Relaxed structures: YSc2InN4

One point defect at a time was put into YSc2InN4: N vacancy (next to 1 In, 3 Sc and 2 Y); Sc vacancy (site 2 of 2); Y vacancy. The perfect cell has 32 atoms. Its lattice was held, and the atoms relaxed.

A neutral N vacancy (next to 1 In, 3 Sc and 2 Y) in YSc2InN4 (I-4m2), 32-atom cell, spin-polarized, relaxed in PBE (VASP):
31
Lattice="4.6787 4.6787 0 -4.6787 4.6787 0 -4.6787 0 9.3375" pbc="T T T"
Sc 2.339 2.478 0.044
Y 0.007 4.679 -0.001
Y 4.672 4.679 -0.001
Sc 2.339 6.879 0.044
N 0 2.339 0.124
N 0 7.018 0.124
In -2.339 4.679 2.152
N -2.339 2.29 2.263
Sc 0 2.339 2.343
Sc 0 7.018 2.343
N -2.339 7.067 2.263
N -4.684 4.679 2.412
N 0.005 4.679 2.412
In 2.339 4.679 2.404
N 0 2.339 4.547
N 0 7.018 4.547
Sc -4.648 4.679 4.646
Sc -0.03 4.679 4.646
Y -2.339 2.355 4.651
Y -2.339 7.002 4.651
N -7.018 4.679 4.819
N -2.339 4.679 4.822
Sc -7.018 4.679 6.869
In -4.679 2.339 7.005
N -4.7 4.679 6.955
Sc -2.339 4.679 6.982
N 0.021 4.679 6.955
In -4.679 7.018 7.005
N -2.339 2.298 7.125
N -2.339 7.059 7.125
N -2.339 4.679 9.225

A neutral Sc vacancy (site 2 of 2) in YSc2InN4 (I-4m2), 32-atom cell, spin-polarized, relaxed in PBE (VASP):
{"group": "I-42m", "cell": {"a": 6.617, "c": 18.675}, "sites": [["In", "4c", 0, 0.5, 0], ["In", "4e", 0, 0, 0.2477], ["N", "4e", 0, 0, 0.123], ["N", "4e", 0, 0, 0.3691], ["N", "8h", 0, 0.5, 0.1303], ["N", "8i", 0.2323, 0.2323, 0.9935], ["N", "8i", 0.2492, 0.2492, 0.7533], ["Sc", "2a", 0, 0, 0], ["Sc", "4d", 0, 0.5, 0.25], ["Sc", "8i", 0.2485, 0.2485, 0.3755], ["Y", "8i", 0.2437, 0.2437, 0.6204]]}

A neutral Y vacancy in YSc2InN4 (I-4m2), 32-atom cell, spin-polarized, relaxed in PBE (VASP):
{"group": "I-42m", "cell": {"a": 6.617, "c": 18.675}, "sites": [["In", "8i", 0.2442, 0.2442, 0.119], ["N", "4e", 0, 0, 0.1352], ["N", "4e", 0, 0, 0.3719], ["N", "8h", 0, 0.5, 0.12], ["N", "8i", 0.2431, 0.2431, 0.4944], ["N", "8i", 0.2497, 0.2497, 0.2562], ["Sc", "4c", 0, 0.5, 0], ["Sc", "4e", 0, 0, 0.2543], ["Sc", "8i", 0.2383, 0.2383, 0.8781], ["Y", "2b", 0, 0, 0.5], ["Y", "4d", 0, 0.5, 0.25]]}
